Relaxed structures: MoTaS4

One point defect at a time was put into MoTaS4: S vacancy (next to 3 Mo); Ta-on-Mo antisite; Ta interstitial. The perfect cell has 24 atoms. Its lattice was held, and the atoms relaxed.

A neutral Ta interstitial in MoTaS4 (P-6m2), 24-atom cell, relaxed in PBE+D3(BJ) (GPAW):
{"group": "P3m1", "cell": {"a": 6.459, "c": 11.989}, "sites": [["Mo", "1a", 0, 0, 0.4991], ["Mo", "3d", 0.5012, 0.0024, 0.494], ["S", "1a", 0, 0, 0.1303], ["S", "1a", 0, 0, 0.8628], ["S", "1c", "2/3", "1/3", 0.3645], ["S", "1c", "2/3", "1/3", 0.6221], ["S", "3d", 0.0084, 0.5042, 0.1363], ["S", "3d", 0.1639, 0.3278, 0.368], ["S", "3d", 0.1737, 0.3474, 0.6263], ["S", "3d", 0.5164, 0.0328, 0.8683], ["Ta", "1b", "1/3", "2/3", 0.7853], ["Ta", "1c", "2/3", "1/3", 0.0125], ["Ta", "3d", 0.1656, 0.3312, 0.9974]]}
